Relaxed structures: PtPdGeSi

Films of PtPdGeSi with (010) faces were cut to different thicknesses. Each has the bulk's composition, and bare surfaces. Indices refer to the conventional cell of the ordered crystal (Pmc21). The in-plane lattice was held at the bulk's, and all atoms relaxed.

The (010) surface of PtPdGeSi (Pmc21), 6.1 Å film, relaxed in r2SCAN:
8
Lattice="5.6644 0 0 0 3.5915 0 0 0 18.3287" pbc="T T F"
Pd 5.616 1.796 6.751
Ge 3.839 0 7.021
Si 1.905 1.796 8.079
Pt 5.633 0 8.891
Pt 2.801 0 9.437
Si 4.737 1.796 10.25
Ge 1.007 0 11.307
Pd 2.783 1.796 11.578

The (010) surface of PtPdGeSi (Pmc21), 12.2 Å film, relaxed in r2SCAN:
16
Lattice="5.6644 0 0 0 3.5915 0 0 0 24.4175" pbc="T T F"
Pd 5.596 1.796 6.721
Ge 3.801 0 6.961
Si 1.889 1.796 8.033
Pt 5.636 0 8.845
Pt 2.837 0 9.461
Si 4.629 1.796 10.144
Ge 1.055 0 11.166
Pd 2.879 1.796 11.841
Pd 0.047 1.796 12.577
Ge 3.887 0 13.251
Si 1.797 1.796 14.273
Pt 0.005 0 14.957
Pt 2.804 0 15.573
Si 4.721 1.796 16.385
Ge 0.968 0 17.456
Pd 2.764 1.796 17.696

The (010) surface of PtPdGeSi (Pmc21), 18.3 Å film, relaxed in r2SCAN:
24
Lattice="5.6644 0 0 0 3.5915 0 0 0 30.5064" pbc="T T F"
Pd 5.591 1.796 6.7
Ge 3.781 0 6.951
Si 1.881 1.796 8.017
Pt 5.63 0 8.821
Pt 2.83 0 9.45
Si 4.618 1.796 10.119
Ge 1.04 0 11.142
Pd 2.867 1.796 11.819
Pd 0.037 1.796 12.562
Ge 3.884 0 13.214
Si 1.804 1.796 14.232
Pt 0.023 0 14.916
Pt 2.856 0 15.59
Si 4.636 1.796 16.274
Ge 1.051 0 17.292
Pd 2.869 1.796 17.944
Pd 0.035 1.796 18.687
Ge 3.872 0 19.364
Si 1.786 1.796 20.387
Pt 5.662 0 21.056
Pt 2.798 0 21.685
Si 4.713 1.796 22.489
Ge 0.949 0 23.556
Pd 2.759 1.796 23.807
